Trigonal LaGa2Si2 from first principles

LaGa2Si2 was built from LaAl2Si2 (P-3m1) by replacing Al by Ga.

We optimised the atoms and lattice with plane-wave r2SCAN in VASP, keeping the symmetry. For comparison we relaxed it with PBEsol (GPAW), the machine-learned potential SevenNet-0 and MS2 (VASP).

Computing times, on virtual CPUs of a shared Intel Xeon server
Method | k-points | One run
r2SCAN (VASP) | 10×10×5 | not given
PBEsol (GPAW) | 10×10×5 | 56 s on 2 CPUs
MS2 (VASP) | 10×10×5 | not given
HSE06 (VASP) | 10×10×6 | not given
SevenNet-0 | n/a | under 1 s on 1 CPU
One run is the wall time to compute the 5-atom cell from scratch, at fixed geometry with those k-points, plus any analysis of its bands, orbitals and charges, which differs between methods. HSE06 (VASP) takes its exact exchange from every second k-point along each axis.

r2SCAN: This metal's shear constants change too much with the k-mesh or smearing to give. The density of states is a broadened average over interpolated bands, and can be 20% or more from the value at the Fermi level itself.

data_LaGa2Si2
_symmetry_space_group_name_H-M 'P-3m1'
_symmetry_Int_Tables_number 164
_cell_length_a 4.298
_cell_length_b 4.298
_cell_length_c 6.804
_cell_angle_alpha 90
_cell_angle_beta 90
_cell_angle_gamma 120
loop_
_atom_site_label
_atom_site_fract_x
_atom_site_fract_y
_atom_site_fract_z
Ga1 0.3333 0.6667 0.3494
Si1 0.6667 0.3333 0.2826
La1 0 0 0

Formation energy (eV/atom): r2SCAN gives −0.406, PBEsol gives −0.379, SevenNet-0 gives −0.470, MS2 gives −0.309
Volume per atom (Å³): r2SCAN gives 21.77, PBEsol gives 21.46, SevenNet-0 gives 21.46, MS2 gives 21.24
Bulk modulus (GPa): r2SCAN gives 74, PBEsol gives 76
Density of states at E_F (states/eV per atom): r2SCAN gives 0.37, PBEsol gives 0.41, MS2 gives 0.39
Highest phonon at Γ (cm⁻¹): PBEsol gives 317, SevenNet-0 gives 285

It has no band gap in r2SCAN. It has none in HSE06 either.

At 0 K, PBEsol finds no imaginary vibration at the zone centre, though SevenNet-0 finds it unstable against strain.